Orthorhombic W5Ag3 from first principles

The starting structure is that of W (Im-3m), with 3/8 of the W replaced by Ag in one ordered arrangement.

Our DFT code relaxed the cell in r2SCAN, with our DFT code's soft PAW datasets, plane waves to 500 eV, Gaussian smearing of 0.1 eV. That geometry also served for the hybrid HSE06 (our DFT code). A copy was also relaxed with PBEsol (our DFT code).

Computing times, on virtual CPUs of a shared AMD EPYC server
Method | k-points | One run
r2SCAN (our DFT code) | 15×15×2 | 2.9 min on 1 CPU
r2SCAN (VASP) | 15×15×2 | not given
PBEsol (our DFT code) | 15×15×2 | 1.7 min on 1 CPU
MS0 (VASP) | 15×15×2 | not given
r2SCAN+SOC (our DFT code) | 15×15×2 | 2.9 min on 4 CPUs
HSE06 (our DFT code) | 12×12×2 | 3.6 min on 6 CPUs
RPA@r2SCAN (VASP) | n/a | not given
One run is the wall time to compute the 8-atom cell from scratch, at fixed geometry with those k-points, plus any analysis of its bands, orbitals and charges, which differs between methods. The RPA's time for a cell covers about twenty starts of its program, on the primitive cell and several k-meshes, which count as one run.

A machine-learned potential finds that this structure, once disturbed, distorts and gains at least 7 meV per atom. HSE06 tends to make a metal's bands too wide and its moments too large, so a GGA is often nearer to measurement. The density of states is a broadened average over interpolated bands, and can be 20% or more from the value at the Fermi level itself.

The crystal is orthorhombic (Cmm2). Its primitive cell in JSON:
{"lattice_angstrom": [[1.5725, -2.221, 0.0], [1.5725, 2.221, 0.0], [0.0, 0.0, 18.7129]], "species": ["Ag", "Ag", "Ag", "W", "W", "W", "W", "W"], "fractional": [[0.0, 0.0, 0.7548], [0.5, 0.5, 0.6267], [0.5, 0.5, 0.3706], [0.0, 0.0, 0.0019], [0.5, 0.5, 0.8834], [0.0, 0.0, 0.499], [0.0, 0.0, 0.2412], [0.5, 0.5, 0.1225]]}

At 0 K, the machine-learned potential PET-OMat-S finds it unstable, with imaginary vibration at the zone centre (down to 43i cm⁻¹). In r2SCAN it is unstable against its elements. The RPA's numerical error is about 5 meV per atom in a crystal with a clear gap and 15 in one without, or at times three times that, so it doesn't resolve smaller differences. In RPA@r2SCAN (VASP), at the r2SCAN geometry, this crystal's formation energy from the elements is 0.399 eV/atom.

Method | Formation energy (eV/atom) | Volume per atom (Å³) | Density of states at E_F (states/eV per atom)
r2SCAN | 0.381 | 16.34 | 0.56
HSE06 | n/a | n/a | 0.45
PBEsol | 0.334 | 16.01 | 0.59

It has no band gap in r2SCAN, and the states at the Fermi level are mainly W d. It has none in HSE06 either.